Relaxed structures: Si5Ge3Sn2

A uniaxial stress strained Si5Ge3Sn2 along [0001]. Positive strain is tensile. Indices refer to the conventional cell of the ordered crystal (R3m). The atoms and the rest of the lattice relaxed, so that the only stress is the imposed one.

Si5Ge3Sn2 (R3m), relaxed in LDA (CP2K):
{"group": "R3m", "cell": {"a": 4.003, "c": 49.052}, "sites": [["Ge", "3a", 0, 0, 0.6029], ["Ge", "3a", 0, 0, 0.7446], ["Ge", "3a", 0, 0, 0.9524], ["Si", "3a", 0, 0, 0.0009], ["Si", "3a", 0, 0, 0.1502], ["Si", "3a", 0, 0, 0.3485], ["Si", "3a", 0, 0, 0.3961], ["Si", "3a", 0, 0, 0.5547], ["Sn", "3a", 0, 0, 0.2021], ["Sn", "3a", 0, 0, 0.7977]]}

Si5Ge3Sn2 (R3m), -2.4% uniaxial strain along [0001], relaxed in r2SCAN (VASP):
{"group": "R3m", "cell": {"a": 4.075, "c": 48.569}, "sites": [["Ge", "3a", 0, 0, 0.6032], ["Ge", "3a", 0, 0, 0.7441], ["Ge", "3a", 0, 0, 0.9523], ["Si", "3a", 0, 0, 0.0012], ["Si", "3a", 0, 0, 0.1499], ["Si", "3a", 0, 0, 0.3483], ["Si", "3a", 0, 0, 0.3962], ["Si", "3a", 0, 0, 0.5546], ["Sn", "3a", 0, 0, 0.2024], ["Sn", "3a", 0, 0, 0.7978]]}

Si5Ge3Sn2 (R3m), -2.4% uniaxial strain along [0001], relaxed in PBEsol (Quantum ESPRESSO):
{"group": "R3m", "cell": {"a": 4.069, "c": 48.431}, "sites": [["Ge", "3a", 0, 0, 0.0476], ["Ge", "3a", 0, 0, 0.2561], ["Ge", "3a", 0, 0, 0.3966], ["Si", "3a", 0, 0, 0.4454], ["Si", "3a", 0, 0, 0.6038], ["Si", "3a", 0, 0, 0.6518], ["Si", "3a", 0, 0, 0.8501], ["Si", "3a", 0, 0, 0.9986], ["Sn", "3a", 0, 0, 0.2023], ["Sn", "3a", 0, 0, 0.7976]]}

Si5Ge3Sn2 (R3m), -2.4% uniaxial strain along [0001], relaxed in LDA (CP2K):
{"group": "R3m", "cell": {"a": 4.022, "c": 47.873}, "sites": [["Ge", "3a", 0, 0, 0.6032], ["Ge", "3a", 0, 0, 0.7443], ["Ge", "3a", 0, 0, 0.9522], ["Si", "3a", 0, 0, 0.0012], ["Si", "3a", 0, 0, 0.1498], ["Si", "3a", 0, 0, 0.3483], ["Si", "3a", 0, 0, 0.3964], ["Si", "3a", 0, 0, 0.5544], ["Sn", "3a", 0, 0, 0.2024], ["Sn", "3a", 0, 0, 0.7979]]}

Si5Ge3Sn2 (R3m), -1.2% uniaxial strain along [0001], relaxed in r2SCAN (VASP):
{"group": "R3m", "cell": {"a": 4.066, "c": 49.166}, "sites": [["Ge", "3a", 0, 0, 0.0476], ["Ge", "3a", 0, 0, 0.2558], ["Ge", "3a", 0, 0, 0.397], ["Si", "3a", 0, 0, 0.4453], ["Si", "3a", 0, 0, 0.604], ["Si", "3a", 0, 0, 0.6516], ["Si", "3a", 0, 0, 0.8499], ["Si", "3a", 0, 0, 0.999], ["Sn", "3a", 0, 0, 0.2023], ["Sn", "3a", 0, 0, 0.7977]]}

Si5Ge3Sn2 (R3m), -1.2% uniaxial strain along [0001], relaxed in PBEsol (Quantum ESPRESSO):
{"group": "R3m", "cell": {"a": 4.059, "c": 49.027}, "sites": [["Ge", "3a", 0, 0, 0.6033], ["Ge", "3a", 0, 0, 0.744], ["Ge", "3a", 0, 0, 0.9525], ["Si", "3a", 0, 0, 0.0013], ["Si", "3a", 0, 0, 0.15], ["Si", "3a", 0, 0, 0.3483], ["Si", "3a", 0, 0, 0.396], ["Si", "3a", 0, 0, 0.5548], ["Sn", "3a", 0, 0, 0.2022], ["Sn", "3a", 0, 0, 0.7975]]}

Si5Ge3Sn2 (R3m), -1.2% uniaxial strain along [0001], relaxed in LDA (CP2K):
{"group": "R3m", "cell": {"a": 4.012, "c": 48.462}, "sites": [["Ge", "3a", 0, 0, 0.603], ["Ge", "3a", 0, 0, 0.7444], ["Ge", "3a", 0, 0, 0.9523], ["Si", "3a", 0, 0, 0.0011], ["Si", "3a", 0, 0, 0.15], ["Si", "3a", 0, 0, 0.3484], ["Si", "3a", 0, 0, 0.3963], ["Si", "3a", 0, 0, 0.5545], ["Sn", "3a", 0, 0, 0.2022], ["Sn", "3a", 0, 0, 0.7978]]}

Si5Ge3Sn2 (R3m), +1.2% uniaxial strain along [0001], relaxed in r2SCAN (VASP):
{"group": "R3m", "cell": {"a": 4.049, "c": 50.36}, "sites": [["Ge", "3a", 0, 0, 0.6028], ["Ge", "3a", 0, 0, 0.7445], ["Ge", "3a", 0, 0, 0.9526], ["Si", "3a", 0, 0, 0.0008], ["Si", "3a", 0, 0, 0.1504], ["Si", "3a", 0, 0, 0.3486], ["Si", "3a", 0, 0, 0.3957], ["Si", "3a", 0, 0, 0.555], ["Sn", "3a", 0, 0, 0.2021], ["Sn", "3a", 0, 0, 0.7975]]}

Si5Ge3Sn2 (R3m), +1.2% uniaxial strain along [0001], relaxed in PBEsol (Quantum ESPRESSO):
{"group": "R3m", "cell": {"a": 4.04, "c": 50.218}, "sites": [["Ge", "3a", 0, 0, 0.0473], ["Ge", "3a", 0, 0, 0.2557], ["Ge", "3a", 0, 0, 0.3971], ["Si", "3a", 0, 0, 0.4449], ["Si", "3a", 0, 0, 0.6043], ["Si", "3a", 0, 0, 0.6514], ["Si", "3a", 0, 0, 0.8496], ["Si", "3a", 0, 0, 0.9991], ["Sn", "3a", 0, 0, 0.2027], ["Sn", "3a", 0, 0, 0.798]]}

Si5Ge3Sn2 (R3m), +1.2% uniaxial strain along [0001], relaxed in LDA (CP2K):
{"group": "R3m", "cell": {"a": 3.994, "c": 49.639}, "sites": [["Ge", "3a", 0, 0, 0.6028], ["Ge", "3a", 0, 0, 0.7447], ["Ge", "3a", 0, 0, 0.9525], ["Si", "3a", 0, 0, 0.0008], ["Si", "3a", 0, 0, 0.1503], ["Si", "3a", 0, 0, 0.3486], ["Si", "3a", 0, 0, 0.396], ["Si", "3a", 0, 0, 0.5548], ["Sn", "3a", 0, 0, 0.202], ["Sn", "3a", 0, 0, 0.7976]]}

Si5Ge3Sn2 (R3m), +2.4% uniaxial strain along [0001], relaxed in r2SCAN (VASP):
{"group": "R3m", "cell": {"a": 4.042, "c": 50.957}, "sites": [["Ge", "3a", 0, 0, 0.6027], ["Ge", "3a", 0, 0, 0.7445], ["Ge", "3a", 0, 0, 0.9527], ["Si", "3a", 0, 0, 0.0007], ["Si", "3a", 0, 0, 0.1505], ["Si", "3a", 0, 0, 0.3487], ["Si", "3a", 0, 0, 0.3956], ["Si", "3a", 0, 0, 0.5551], ["Sn", "3a", 0, 0, 0.202], ["Sn", "3a", 0, 0, 0.7975]]}

Si5Ge3Sn2 (R3m), +2.4% uniaxial strain along [0001], relaxed in PBEsol (Quantum ESPRESSO):
{"group": "R3m", "cell": {"a": 4.031, "c": 50.813}, "sites": [["Ge", "3a", 0, 0, 0.6028], ["Ge", "3a", 0, 0, 0.7444], ["Ge", "3a", 0, 0, 0.9528], ["Si", "3a", 0, 0, 0.0008], ["Si", "3a", 0, 0, 0.1505], ["Si", "3a", 0, 0, 0.3487], ["Si", "3a", 0, 0, 0.3956], ["Si", "3a", 0, 0, 0.5552], ["Sn", "3a", 0, 0, 0.2019], ["Sn", "3a", 0, 0, 0.7972]]}

Si5Ge3Sn2 (R3m), +2.4% uniaxial strain along [0001], relaxed in LDA (CP2K):
{"group": "R3m", "cell": {"a": 3.986, "c": 50.228}, "sites": [["Ge", "3a", 0, 0, 0.6026], ["Ge", "3a", 0, 0, 0.7448], ["Ge", "3a", 0, 0, 0.9526], ["Si", "3a", 0, 0, 0.0006], ["Si", "3a", 0, 0, 0.1504], ["Si", "3a", 0, 0, 0.3488], ["Si", "3a", 0, 0, 0.3958], ["Si", "3a", 0, 0, 0.5549], ["Sn", "3a", 0, 0, 0.202], ["Sn", "3a", 0, 0, 0.7975]]}

Si5Ge3Sn2 (R3m), +2.4% uniaxial strain along [0001], other dimensions held, relaxed in r2SCAN (VASP):
{"group": "R3m", "cell": {"a": 4.057, "c": 50.957}, "sites": [["Ge", "3a", 0, 0, 0.0473], ["Ge", "3a", 0, 0, 0.2555], ["Ge", "3a", 0, 0, 0.3973], ["Si", "3a", 0, 0, 0.445], ["Si", "3a", 0, 0, 0.6044], ["Si", "3a", 0, 0, 0.6513], ["Si", "3a", 0, 0, 0.8496], ["Si", "3a", 0, 0, 0.9993], ["Sn", "3a", 0, 0, 0.2025], ["Sn", "3a", 0, 0, 0.7979]]}

Si5Ge3Sn2 (R3m), +2.4% uniaxial strain along [0001], other dimensions held, relaxed in PBEsol (Quantum ESPRESSO):
{"group": "R3m", "cell": {"a": 4.048, "c": 50.813}, "sites": [["Ge", "3a", 0, 0, 0.0473], ["Ge", "3a", 0, 0, 0.2555], ["Ge", "3a", 0, 0, 0.3972], ["Si", "3a", 0, 0, 0.4449], ["Si", "3a", 0, 0, 0.6043], ["Si", "3a", 0, 0, 0.6513], ["Si", "3a", 0, 0, 0.8496], ["Si", "3a", 0, 0, 0.9992], ["Sn", "3a", 0, 0, 0.2026], ["Sn", "3a", 0, 0, 0.798]]}

Si5Ge3Sn2 (R3m), +2.4% uniaxial strain along [0001], other dimensions held, relaxed in LDA (CP2K):
{"group": "R3m", "cell": {"a": 4.003, "c": 50.228}, "sites": [["Ge", "3a", 0, 0, 0.6027], ["Ge", "3a", 0, 0, 0.7447], ["Ge", "3a", 0, 0, 0.9525], ["Si", "3a", 0, 0, 0.0006], ["Si", "3a", 0, 0, 0.1504], ["Si", "3a", 0, 0, 0.3487], ["Si", "3a", 0, 0, 0.3959], ["Si", "3a", 0, 0, 0.5548], ["Sn", "3a", 0, 0, 0.202], ["Sn", "3a", 0, 0, 0.7976]]}
